Relaxed structures: In7P2As4Sb

One point defect at a time was put into In7P2As4Sb: P vacancy (site 1 of 2); Sb-on-As antisite (site 3 of 4); In vacancy (site 1 of 7). The perfect cell has 42 atoms. Its lattice was held, and the atoms relaxed.

A neutral P vacancy (site 1 of 2) in In7P2As4Sb (R3m), 42-atom cell, relaxed in r2SCAN:
41
Lattice="0 7.4882 0 -6.485 -3.7441 0 -2.1617 1.248 24.7491" pbc="T T T"
In -2.169 1.244 0.747
In -6.485 1.256 0.747
In -4.317 4.989 0.748
As -2.171 1.242 3.42
As -6.485 1.259 3.42
As -4.317 4.988 3.42
In -6.487 -1.247 4.305
In -4.322 2.497 4.33
In -2.162 6.239 4.33
As -6.488 -1.246 6.982
As -4.321 2.498 6.998
As -2.162 6.238 6.998
In -4.327 -0.001 7.889
In -6.486 3.748 7.889
In -2.159 3.743 7.906
P -4.325 0 10.478
P -6.486 3.746 10.478
P -2.162 3.744 10.502
In -2.163 1.24 11.289
In -6.479 1.253 11.289
In -4.33 4.996 11.29
Sb -2.161 1.194 14.157
Sb -6.438 1.275 14.157
Sb -4.368 5.018 14.158
In -6.549 -1.211 15.382
In -4.257 2.533 15.382
In -2.161 6.164 15.382
As -6.595 -1.184 18.009
As -4.213 2.56 18.009
As -2.162 6.113 18.009
In -4.323 0 18.712
In -6.485 3.744 18.712
In -2.163 3.745 19.473
P -4.32 0 21.264
P -6.483 3.742 21.264
In -6.542 1.211 21.902
In -2.158 1.316 21.902
In -4.264 4.958 21.9
As -6.512 1.233 24.585
As -2.162 1.279 24.585
As -4.297 4.977 24.584

A neutral P vacancy (site 1 of 2) in In7P2As4Sb (R3m), 42-atom cell, relaxed in PBEsol (doubtful: it relaxed to a cell whose proportions differ from the given one's by over 8%):
41
Lattice="0 7.4547 0 -6.456 -3.7273 0 -2.152 1.2425 24.6495" pbc="T T T"
In -6.456 1.248 0.736
In -2.157 1.24 0.736
In -4.299 4.967 0.737
As -2.162 1.235 3.4
As -6.455 1.255 3.4
As -4.296 4.965 3.401
In -6.459 -1.241 4.282
In -4.302 2.486 4.312
In -2.152 6.21 4.312
As -6.459 -1.24 6.951
As -4.301 2.487 6.972
As -2.153 6.209 6.972
In -4.308 -0.002 7.861
In -6.457 3.732 7.861
In -2.149 3.725 7.881
P -4.306 0 10.439
P -6.457 3.73 10.439
P -2.153 3.728 10.468
In -6.449 1.248 11.244
In -2.154 1.234 11.244
In -4.312 4.974 11.246
Sb -2.153 1.176 14.1
Sb -6.399 1.276 14.1
Sb -4.36 5.002 14.101
In -6.533 -1.198 15.329
In -4.227 2.529 15.33
In -2.152 6.123 15.33
As -6.58 -1.171 17.949
As -4.181 2.557 17.95
As -2.153 6.069 17.95
In -4.304 0.001 18.636
In -6.457 3.727 18.636
In -2.153 3.728 19.437
P -4.3 -0.001 21.178
P -6.453 3.724 21.178
In -6.529 1.195 21.798
In -2.147 1.33 21.798
In -4.227 4.925 21.795
As -6.482 1.227 24.472
As -2.152 1.273 24.472
As -4.279 4.955 24.471

A neutral Sb-on-As antisite (site 3 of 4) in In7P2As4Sb (R3m), 42-atom cell, relaxed in r2SCAN:
42
Lattice="0 7.4882 0 -6.485 -3.7441 0 -2.1617 1.248 24.7491" pbc="T T T"
In -6.5 1.24 0.82
In -2.148 1.24 0.821
In -4.324 5.009 0.82
As -6.504 1.237 3.456
As -2.143 1.237 3.457
As -4.323 5.014 3.456
In -4.323 2.496 4.236
In -6.484 -1.248 4.363
In -2.161 6.24 4.363
As -6.485 -1.248 7.017
Sb -4.324 2.496 7.018
As -2.162 6.24 7.017
In -4.323 -0.114 7.96
In -6.584 3.801 7.96
In -2.063 3.801 7.96
P -4.323 -0.018 10.519
P -6.501 3.753 10.518
P -2.146 3.753 10.519
In -6.477 1.252 11.279
In -2.169 1.252 11.279
In -4.323 4.983 11.279
Sb -6.477 1.254 14.107
Sb -2.169 1.252 14.107
Sb -4.325 4.982 14.107
In -6.485 -1.247 15.25
In -4.322 2.495 15.277
In -2.163 6.239 15.25
As -6.485 -1.247 17.866
As -4.322 2.496 17.886
As -2.163 6.24 17.866
In -4.323 -0.004 18.749
In -6.489 3.746 18.743
In -2.158 3.746 18.749
P -4.323 -0.001 21.302
P -6.486 3.745 21.293
P -2.16 3.745 21.302
In -2.16 1.247 22.069
In -6.484 1.251 22.069
In -4.325 4.99 22.069
As -6.485 1.26 24.704
As -8.637 4.987 24.704
As -4.334 4.986 24.704

A neutral Sb-on-As antisite (site 3 of 4) in In7P2As4Sb (R3m), 42-atom cell, relaxed in PBEsol (doubtful: it relaxed to a cell whose proportions differ from the given one's by over 8%):
42
Lattice="0 7.4547 0 -6.456 -3.7273 0 -2.152 1.2425 24.6495" pbc="T T T"
In -6.471 1.234 0.816
In -2.138 1.234 0.818
In -4.304 4.987 0.816
As -6.475 1.232 3.443
As -2.133 1.232 3.444
As -4.304 4.992 3.443
In -4.304 2.485 4.221
In -6.456 -1.242 4.348
In -2.152 6.212 4.348
As -6.456 -1.242 6.99
Sb -4.304 2.485 6.992
As -2.153 6.212 6.99
In -4.304 -0.113 7.933
In -6.554 3.784 7.933
In -2.054 3.784 7.933
P -4.304 -0.017 10.479
P -6.471 3.736 10.479
P -2.137 3.736 10.479
In -6.448 1.247 11.233
In -2.16 1.247 11.233
In -4.304 4.961 11.233
Sb -6.446 1.25 14.045
Sb -2.161 1.247 14.045
Sb -4.305 4.957 14.045
In -6.455 -1.241 15.185
In -4.302 2.484 15.219
In -2.153 6.211 15.185
As -6.456 -1.241 17.792
As -4.303 2.484 17.818
As -2.153 6.211 17.792
In -4.303 -0.006 18.675
In -6.46 3.73 18.668
In -2.147 3.73 18.675
P -4.304 -0.002 21.217
P -6.457 3.728 21.208
P -2.15 3.728 21.217
In -6.455 1.245 21.976
In -2.15 1.241 21.976
In -4.306 4.967 21.976
As -6.456 1.256 24.602
As -8.598 4.964 24.602
As -4.315 4.963 24.602

A neutral In vacancy (site 1 of 7) in In7P2As4Sb (R3m), 42-atom cell, spin-polarized, relaxed in r2SCAN:
41
Lattice="0 7.4882 0 -6.485 -3.7441 0 -2.1617 1.248 24.7491" pbc="T T T"
As -4.326 0 0.021
As -0.002 0.002 0.021
In -2.164 1.373 0.752
In -4.226 4.936 0.768
In -0.109 4.932 0.752
As -6.496 1.24 3.436
As -2.161 1.262 3.436
As -4.31 4.985 3.447
In -6.482 -1.25 4.322
In -4.327 2.49 4.321
In -2.159 6.247 4.321
As -6.478 -1.252 6.992
As -4.325 2.492 6.991
As -2.158 6.244 6.991
In -4.32 -0.001 7.878
In -6.482 3.742 7.878
In -2.159 3.743 7.864
P -4.32 -0.002 10.464
P -6.482 3.742 10.464
P -2.158 3.742 10.454
In -6.483 1.245 11.247
In -2.158 1.248 11.247
In -4.318 4.989 11.246
Sb -6.481 1.246 14.1
Sb -2.158 1.245 14.1
Sb -4.32 4.99 14.097
In -6.483 -1.249 15.318
In -4.32 2.496 15.317
In -2.16 6.237 15.317
As -6.478 -1.252 17.927
As -4.312 2.495 17.927
As -2.156 6.231 17.927
In -4.317 -0.015 18.865
In -6.469 3.746 18.865
In -2.162 3.744 18.89
P -4.314 0.075 21.386
P -6.545 3.699 21.386
P -2.175 3.752 21.408
In -6.509 1.222 22.12
In -2.151 1.282 22.12
As -4.335 4.999 24.33

A neutral In vacancy (site 1 of 7) in In7P2As4Sb (R3m), 42-atom cell, spin-polarized, relaxed in PBEsol (doubtful):
41
Lattice="0 7.4547 0 -6.456 -3.7273 0 -2.152 1.2425 24.6495" pbc="T T T"
In -2.157 1.392 0.667
In -4.181 4.899 0.671
In -0.132 4.9 0.667
As -6.476 1.232 3.356
As -2.153 1.265 3.356
As -4.286 4.959 3.36
In -6.45 -1.246 4.252
In -4.311 2.48 4.252
In -2.152 6.221 4.252
As -6.449 -1.247 6.927
As -4.31 2.48 6.927
As -2.151 6.22 6.927
In -4.303 -0.001 7.833
In -6.455 3.727 7.833
In -2.151 3.727 7.811
P -4.303 -0.002 10.418
P -6.454 3.727 10.418
P -2.152 3.727 10.403
In -6.457 1.24 11.205
In -2.15 1.244 11.205
In -4.3 4.967 11.214
Sb -6.456 1.241 14.066
Sb -2.151 1.243 14.066
Sb -4.302 4.969 14.077
In -6.459 -1.241 15.316
In -4.303 2.479 15.316
In -2.147 6.214 15.316
As -6.459 -1.24 17.924
As -4.301 2.476 17.924
As -2.143 6.214 17.924
In -4.301 -0.024 18.9
In -6.433 3.737 18.9
In -2.167 3.736 18.898
P -4.3 -0.07 21.423
P -6.394 3.759 21.423
P -2.222 3.768 21.42
In -6.46 1.237 21.988
In -2.149 1.248 21.988
As -4.311 4.974 24.018
As -6.461 1.244 24.646
As -2.156 1.246 24.646
